Relaxed structures: BaSrCo4O8

A uniaxial stress strained BaSrCo4O8 along [0001]. Positive strain is tensile. The atoms and the rest of the lattice relaxed, so that the only stress is the imposed one.

BaSrCo4O8 (P-3), spin-polarized, relaxed in PBEsol (Quantum ESPRESSO):
{"group": "P-3", "cell": {"a": 5.259, "c": 8.121}, "sites": [["Ba", "1a", 0, 0, 0], ["Co", "2d", "1/3", "2/3", 0.2207], ["Co", "2d", "1/3", "2/3", 0.7788], ["O", "2d", "1/3", "2/3", 0.9999], ["O", "6g", 0.0001, 0.3405, 0.2882], ["Sr", "1b", 0, 0, 0.5]]}

BaSrCo4O8 (P-3), -3% uniaxial strain along [0001], spin-polarized, relaxed in PBEsol (Quantum ESPRESSO):
{"group": "P-3", "cell": {"a": 5.31, "c": 7.877}, "sites": [["Ba", "1a", 0, 0, 0], ["Co", "2d", "1/3", "2/3", 0.2266], ["Co", "2d", "1/3", "2/3", 0.7737], ["O", "2d", "1/3", "2/3", 0.0001], ["O", "6g", 0, 0.6568, 0.7085], ["Sr", "1b", 0, 0, 0.5]]}

BaSrCo4O8 (P-3), -1.5% uniaxial strain along [0001], spin-polarized, relaxed in PBEsol (Quantum ESPRESSO):
{"group": "P-3", "cell": {"a": 5.284, "c": 7.999}, "sites": [["Ba", "1a", 0, 0, 0], ["Co", "2d", "1/3", "2/3", 0.223], ["Co", "2d", "1/3", "2/3", 0.7757], ["O", "2d", "1/3", "2/3", 0.9997], ["O", "6g", 0.0001, 0.3418, 0.2898], ["Sr", "1b", 0, 0, 0.5]]}

BaSrCo4O8 (P-3), +1.5% uniaxial strain along [0001], spin-polarized, relaxed in PBEsol (Quantum ESPRESSO):
{"group": "P-31m", "cell": {"a": 5.234, "c": 8.243}, "sites": [["Ba", "1a", 0, 0, 0], ["Co", "4h", "1/3", "2/3", 0.2183], ["O", "2c", "1/3", "2/3", 0], ["O", "6k", 0, 0.3393, 0.2867], ["Sr", "1b", 0, 0, 0.5]]}

BaSrCo4O8 (P-3), +3% uniaxial strain along [0001], spin-polarized, relaxed in PBEsol (Quantum ESPRESSO):
{"group": "P-31m", "cell": {"a": 5.211, "c": 8.365}, "sites": [["Ba", "1a", 0, 0, 0], ["Co", "4h", "1/3", "2/3", 0.2159], ["O", "2c", "1/3", "2/3", 0], ["O", "6k", 0, 0.3383, 0.2852], ["Sr", "1b", 0, 0, 0.5]]}

BaSrCo4O8 (P-3), +3% uniaxial strain along [0001], other dimensions held, spin-polarized, relaxed in PBEsol (Quantum ESPRESSO):
{"group": "P-31m", "cell": {"a": 5.258, "c": 8.365}, "sites": [["Ba", "1a", 0, 0, 0], ["Co", "4h", "1/3", "2/3", 0.2161], ["O", "2c", "1/3", "2/3", 0], ["O", "6k", 0, 0.3404, 0.2844], ["Sr", "1b", 0, 0, 0.5]]}
